Relaxed structures: Pd9Te17N

A second N atom was put on Te sites at different distances from the first, in N-doped PdTe2. All runs used one cell of 27 atoms, in which the atoms and the lattice relaxed.

Pd9Te17N (R3m), relaxed in r2SCAN:
{"group": "R3m", "cell": {"a": 12.011, "c": 15.855}, "sites": [["N", "3a", 0, 0, 0.9298], ["Pd", "9b", 0.0973, 0.1946, 0.8873], ["Pd", "9b", 0.1089, 0.5544, 0.8956], ["Pd", "9b", 0.1091, 0.5545, 0.222], ["Te", "3a", 0, 0, 0.3135], ["Te", "3a", 0, 0, 0.6413], ["Te", "9b", 0.2169, 0.4337, 0.811], ["Te", "9b", 0.2205, 0.441, 0.4594], ["Te", "9b", 0.2207, 0.4413, 0.1365], ["Te", "18c", 0.0109, 0.3426, 0.6466]]}

Pd9Te17N (R3m), relaxed in PBEsol:
{"group": "R3m", "cell": {"a": 11.926, "c": 15.409}, "sites": [["N", "3a", 0, 0, 0.9296], ["Pd", "9b", 0.097, 0.194, 0.8888], ["Pd", "9b", 0.1088, 0.5544, 0.8956], ["Pd", "9b", 0.1093, 0.5547, 0.2213], ["Te", "3a", 0, 0, 0.315], ["Te", "3a", 0, 0, 0.642], ["Te", "9b", 0.2156, 0.4312, 0.8108], ["Te", "9b", 0.2201, 0.4401, 0.4575], ["Te", "9b", 0.2203, 0.4407, 0.134], ["Te", "18c", 0.0104, 0.3421, 0.6482]]}

Pd9Te16N2 (C2/m), close pair, relaxed in r2SCAN:
{"group": "C2/m", "cell": {"a": 12.62, "b": 11.887, "c": 8.651, "beta": 95.65}, "sites": [["N", "4i", 0.1023, 0.5, 0.5579], ["Pd", "2c", 0, 0, 0.5], ["Pd", "4h", 0, 0.3662, 0.5], ["Pd", "4i", 0.1495, 0.5, 0.8031], ["Pd", "8j", 0.1616, 0.1691, 0.8427], ["Te", "4i", 0.0194, 0, 0.8096], ["Te", "4i", 0.194, 0.5, 0.1215], ["Te", "8j", 0.0085, 0.3347, 0.8113], ["Te", "8j", 0.139, 0.1817, 0.5292], ["Te", "8j", 0.1955, 0.1627, 0.1587]]}

Pd9Te16N2 (C2/m), close pair, relaxed in PBEsol:
{"group": "C2/m", "cell": {"a": 12.356, "b": 11.803, "c": 8.533, "beta": 94.54}, "sites": [["N", "4i", 0.1023, 0.5, 0.5576], ["Pd", "2c", 0, 0, 0.5], ["Pd", "4h", 0, 0.3653, 0.5], ["Pd", "4i", 0.1507, 0.5, 0.7998], ["Pd", "8j", 0.1616, 0.1689, 0.8442], ["Te", "4i", 0.0173, 0, 0.811], ["Te", "4i", 0.1927, 0.5, 0.1181], ["Te", "8j", 0.0078, 0.3336, 0.8136], ["Te", "8j", 0.1395, 0.1823, 0.5286], ["Te", "8j", 0.1932, 0.1628, 0.1612]]}

Pd9Te16N2 (P1), middle pair, relaxed in r2SCAN:
27
Lattice="-0.0655 6.7062 5.699 -6.0805 3.2019 -5.4167 -6.1216 -3.148 5.4981" pbc="T T T"
Te -6.331 1.233 -1.558
Te -10.089 1.173 -1.546
Te -8.269 4.582 -1.073
Te -3.987 3.976 -0.869
Te -6.152 7.692 -0.879
Pd -4.012 0.398 -0.239
Pd -6.307 3.302 0.155
Pd -1.653 2.82 0.281
Pd -4.12 6.417 0.432
N -3.849 2.459 0.458
Pd -8.243 6.739 0.53
Te -8.262 2.119 1.637
Te -2.02 -0.8 1.663
Te -6.235 5.417 1.768
Te -6.207 1.211 4.333
Te -8.293 4.336 4.363
Te -4.162 4.635 4.503
Pd -6.089 -2.851 5.399
Pd -4.168 0.047 5.564
Pd -8.244 6.708 5.65
Pd -6.18 3.437 5.841
N -5.956 -0.964 6.227
Te -6.012 5.896 6.986
Te -10.293 5.764 7.084
Te -4.174 2.236 7.207
Te -8.139 2.265 7.385
Te -8.155 4.486 9.34

Pd9Te16N2 (P1), middle pair, relaxed in PBEsol:
27
Lattice="-0.0213 6.6563 5.4361 -6.0358 3.1791 -5.2146 -6.0512 -3.1626 5.2425" pbc="T T T"
Te -9.978 1.14 -1.559
Te -6.21 1.157 -1.514
Te -3.909 3.945 -0.969
Te -8.173 4.463 -1.047
Te -6.071 7.675 -0.934
Pd -4 0.378 -0.196
Pd -1.677 2.854 0.235
Pd -10.181 3.177 0.156
Pd -6.164 3.243 0.158
Pd -4.058 6.358 0.331
N -3.867 2.433 0.446
Pd -8.144 6.696 0.458
Te -2.058 -0.721 1.513
Te -8.124 2.102 1.615
Te -6.14 5.407 1.707
Te -6.109 1.172 4.004
Te -8.17 4.276 4.063
Te -4.073 4.58 4.21
Pd -6.022 -2.835 5.191
Pd -8.111 6.631 5.375
Pd -6.087 3.374 5.525
N -5.916 -0.957 5.985
Te -5.949 5.786 6.74
Te -10.147 5.662 6.788
Te -4.109 2.217 6.927
Te -8.024 2.106 6.956
Te -8.025 4.441 8.894

Pd9Te16N2 (R3m), far pair, relaxed in r2SCAN:
{"group": "R3m", "cell": {"a": 11.822, "c": 16.037}, "sites": [["N", "3a", 0, 0, 0.5975], ["N", "3a", 0, 0, 0.9376], ["Pd", "9b", 0.0976, 0.1952, 0.5536], ["Pd", "9b", 0.0976, 0.1953, 0.8944], ["Pd", "9b", 0.1062, 0.5531, 0.8953], ["Te", "3a", 0, 0, 0.3131], ["Te", "9b", 0.2155, 0.4309, 0.4699], ["Te", "9b", 0.2158, 0.4317, 0.8142], ["Te", "9b", 0.2189, 0.4378, 0.126], ["Te", "18c", 0.0017, 0.3443, 0.3153]]}

Pd9Te16N2 (R3m), far pair, relaxed in PBEsol:
{"group": "R3m", "cell": {"a": 11.75, "c": 15.605}, "sites": [["N", "3a", 0, 0, 0.5973], ["N", "3a", 0, 0, 0.9372], ["Pd", "9b", 0.0969, 0.1937, 0.555], ["Pd", "9b", 0.0971, 0.1943, 0.8955], ["Pd", "9b", 0.1064, 0.5532, 0.8944], ["Te", "3a", 0, 0, 0.3132], ["Te", "9b", 0.2135, 0.4269, 0.4695], ["Te", "9b", 0.2143, 0.4285, 0.813], ["Te", "9b", 0.2182, 0.4363, 0.1237], ["Te", "18c", 0.0011, 0.3436, 0.3165]]}
